Relaxed structures: CuMnO2

In CuMnO2, every Mn atom was replaced by Ti, Cr or Ga. Each began in the structure of CuMnO2, and the atoms and the lattice relaxed within its symmetry.

CuCrO2 (R-3m), spin-polarized, not the ground state, relaxed in PBEsol (VASP):
{"group": "R-3m", "cell": {"a": 2.965, "c": 16.96}, "sites": [["Cr", "3a", 0, 0, 0], ["Cu", "3b", 0, 0, 0.5], ["O", "6c", 0, 0, 0.3918]]}
